Relaxed structures: Mo5Ge3C

In Mo5Ge3C, one C atom in 4 was replaced by B, N or Si. All runs used one cell of 36 atoms, in which the atoms and the lattice relaxed.

Mo5Ge3C (P63/mcm), relaxed in HISS:
{"group": "P6_3/mcm", "cell": {"a": 7.362, "c": 5.228}, "sites": [["C", "2b", 0, 0, 0], ["Ge", "6g", 0, 0.4033, 0.75], ["Mo", "4d", "1/3", "2/3", 0], ["Mo", "6g", 0, 0.2261, 0.25]]}

B substituting for C in Mo5Ge3C (P63/mcm), 1 in 4, relaxed in r2SCAN:
{"group": "P-31m", "cell": {"a": 7.418, "c": 10.613}, "sites": [["B", "1a", 0, 0, 0], ["C", "1b", 0, 0, 0.5], ["C", "2e", 0, 0, 0.2499], ["Ge", "6k", 0, 0.4014, 0.8759], ["Ge", "6k", 0, 0.4036, 0.3749], ["Mo", "2c", "1/3", "2/3", 0], ["Mo", "2d", "1/3", "2/3", 0.5], ["Mo", "4h", "1/3", "2/3", 0.2506], ["Mo", "6k", 0, 0.2262, 0.6247], ["Mo", "6k", 0, 0.2307, 0.1281]]}

B substituting for C in Mo5Ge3C (P63/mcm), 1 in 4, relaxed in PBEsol:
{"group": "P-31m", "cell": {"a": 7.383, "c": 10.545}, "sites": [["B", "1a", 0, 0, 0], ["C", "1b", 0, 0, 0.5], ["C", "2e", 0, 0, 0.2499], ["Ge", "6k", 0, 0.4014, 0.8759], ["Ge", "6k", 0, 0.4036, 0.375], ["Mo", "2c", "1/3", "2/3", 0], ["Mo", "2d", "1/3", "2/3", 0.5], ["Mo", "4h", "1/3", "2/3", 0.2505], ["Mo", "6k", 0, 0.2264, 0.6247], ["Mo", "6k", 0, 0.2312, 0.1285]]}

B substituting for C in Mo5Ge3C (P63/mcm), 1 in 4, relaxed in HSE06:
{"group": "P-31m", "cell": {"a": 7.4, "c": 10.505}, "sites": [["B", "1a", 0, 0, 0], ["C", "1b", 0, 0, 0.5], ["C", "2e", 0, 0, 0.2498], ["Ge", "6k", 0, 0.4008, 0.876], ["Ge", "6k", 0, 0.403, 0.3748], ["Mo", "2c", "1/3", "2/3", 0], ["Mo", "2d", "1/3", "2/3", 0.5], ["Mo", "4h", "1/3", "2/3", 0.2507], ["Mo", "6k", 0, 0.2256, 0.6246], ["Mo", "6k", 0, 0.2304, 0.1285]]}

B substituting for C in Mo5Ge3C (P63/mcm), 1 in 4, relaxed in HISS:
{"group": "P-31m", "cell": {"a": 7.37, "c": 10.454}, "sites": [["B", "1a", 0, 0, 0], ["C", "1b", 0, 0, 0.5], ["C", "2e", 0, 0, 0.2496], ["Ge", "6k", 0, 0.4011, 0.8759], ["Ge", "6k", 0, 0.4032, 0.3747], ["Mo", "2c", "1/3", "2/3", 0], ["Mo", "2d", "1/3", "2/3", 0.5], ["Mo", "4h", "1/3", "2/3", 0.2508], ["Mo", "6k", 0, 0.226, 0.6244], ["Mo", "6k", 0, 0.2307, 0.1282]]}

N substituting for C in Mo5Ge3C (P63/mcm), 1 in 4, relaxed in r2SCAN:
{"group": "P-31m", "cell": {"a": 7.42, "c": 10.581}, "sites": [["C", "1b", 0, 0, 0.5], ["C", "2e", 0, 0, 0.2495], ["Ge", "6k", 0, 0.4034, 0.3751], ["Ge", "6k", 0, 0.4042, 0.875], ["Mo", "2c", "1/3", "2/3", 0], ["Mo", "2d", "1/3", "2/3", 0.5], ["Mo", "4h", "1/3", "2/3", 0.2495], ["Mo", "6k", 0, 0.2257, 0.1245], ["Mo", "6k", 0, 0.2264, 0.6255], ["N", "1a", 0, 0, 0]]}

N substituting for C in Mo5Ge3C (P63/mcm), 1 in 4, relaxed in PBEsol:
{"group": "P-31m", "cell": {"a": 7.386, "c": 10.511}, "sites": [["C", "1b", 0, 0, 0.5], ["C", "2e", 0, 0, 0.2496], ["Ge", "6k", 0, 0.4032, 0.3751], ["Ge", "6k", 0, 0.404, 0.8749], ["Mo", "2c", "1/3", "2/3", 0], ["Mo", "2d", "1/3", "2/3", 0.5], ["Mo", "4h", "1/3", "2/3", 0.2496], ["Mo", "6k", 0, 0.2258, 0.1243], ["Mo", "6k", 0, 0.2267, 0.6255], ["N", "1a", 0, 0, 0]]}

N substituting for C in Mo5Ge3C (P63/mcm), 1 in 4, relaxed in HSE06:
{"group": "P-31m", "cell": {"a": 7.397, "c": 10.493}, "sites": [["C", "1b", 0, 0, 0.5], ["C", "2e", 0, 0, 0.2498], ["Ge", "6k", 0, 0.4031, 0.3751], ["Ge", "6k", 0, 0.4039, 0.8751], ["Mo", "2c", "1/3", "2/3", 0], ["Mo", "2d", "1/3", "2/3", 0.5], ["Mo", "4h", "1/3", "2/3", 0.2494], ["Mo", "6k", 0, 0.2242, 0.1245], ["Mo", "6k", 0, 0.2255, 0.6255], ["N", "1a", 0, 0, 0]]}

N substituting for C in Mo5Ge3C (P63/mcm), 1 in 4, relaxed in HISS:
{"group": "P-31m", "cell": {"a": 7.362, "c": 10.461}, "sites": [["C", "1b", 0, 0, 0.5], ["C", "2e", 0, 0, 0.25], ["Ge", "6k", 0, 0.4036, 0.3752], ["Ge", "6k", 0, 0.4044, 0.8751], ["Mo", "2c", "1/3", "2/3", 0], ["Mo", "2d", "1/3", "2/3", 0.5], ["Mo", "4h", "1/3", "2/3", 0.2493], ["Mo", "6k", 0, 0.2241, 0.1246], ["Mo", "6k", 0, 0.2256, 0.6255], ["N", "1a", 0, 0, 0]]}

Si substituting for C in Mo5Ge3C (P63/mcm), 1 in 4, relaxed in r2SCAN:
{"group": "P-31m", "cell": {"a": 7.422, "c": 10.808}, "sites": [["C", "1b", 0, 0, 0.5], ["C", "2e", 0, 0, 0.2571], ["Ge", "6k", 0, 0.3993, 0.8781], ["Ge", "6k", 0, 0.4053, 0.3772], ["Mo", "2c", "1/3", "2/3", 0], ["Mo", "2d", "1/3", "2/3", 0.5], ["Mo", "4h", "1/3", "2/3", 0.253], ["Mo", "6k", 0, 0.2281, 0.62], ["Mo", "6k", 0, 0.2416, 0.1499], ["Si", "1a", 0, 0, 0]]}

Si substituting for C in Mo5Ge3C (P63/mcm), 1 in 4, relaxed in PBEsol:
{"group": "P-31m", "cell": {"a": 7.381, "c": 10.751}, "sites": [["C", "1b", 0, 0, 0.5], ["C", "2e", 0, 0, 0.2569], ["Ge", "6k", 0, 0.3987, 0.8786], ["Ge", "6k", 0, 0.4055, 0.3774], ["Mo", "2c", "1/3", "2/3", 0], ["Mo", "2d", "1/3", "2/3", 0.5], ["Mo", "4h", "1/3", "2/3", 0.253], ["Mo", "6k", 0, 0.2281, 0.62], ["Mo", "6k", 0, 0.2431, 0.1506], ["Si", "1a", 0, 0, 0]]}

Si substituting for C in Mo5Ge3C (P63/mcm), 1 in 4, relaxed in HSE06:
{"group": "P-31m", "cell": {"a": 7.406, "c": 10.693}, "sites": [["C", "1b", 0, 0, 0.5], ["C", "2e", 0, 0, 0.2563], ["Ge", "6k", 0, 0.3991, 0.8774], ["Ge", "6k", 0, 0.4043, 0.3767], ["Mo", "2c", "1/3", "2/3", 0], ["Mo", "2d", "1/3", "2/3", 0.5], ["Mo", "4h", "1/3", "2/3", 0.2531], ["Mo", "6k", 0, 0.2273, 0.62], ["Mo", "6k", 0, 0.2398, 0.1485], ["Si", "1a", 0, 0, 0]]}

Si substituting for C in Mo5Ge3C (P63/mcm), 1 in 4, relaxed in HISS:
{"group": "P-31m", "cell": {"a": 7.385, "c": 10.616}, "sites": [["C", "1b", 0, 0, 0.5], ["C", "2e", 0, 0, 0.2557], ["Ge", "6k", 0, 0.3997, 0.8763], ["Ge", "6k", 0, 0.4044, 0.3766], ["Mo", "2c", "1/3", "2/3", 0], ["Mo", "2d", "1/3", "2/3", 0.5], ["Mo", "4h", "1/3", "2/3", 0.2534], ["Mo", "6k", 0, 0.2269, 0.6206], ["Mo", "6k", 0, 0.2392, 0.1454], ["Si", "1a", 0, 0, 0]]}
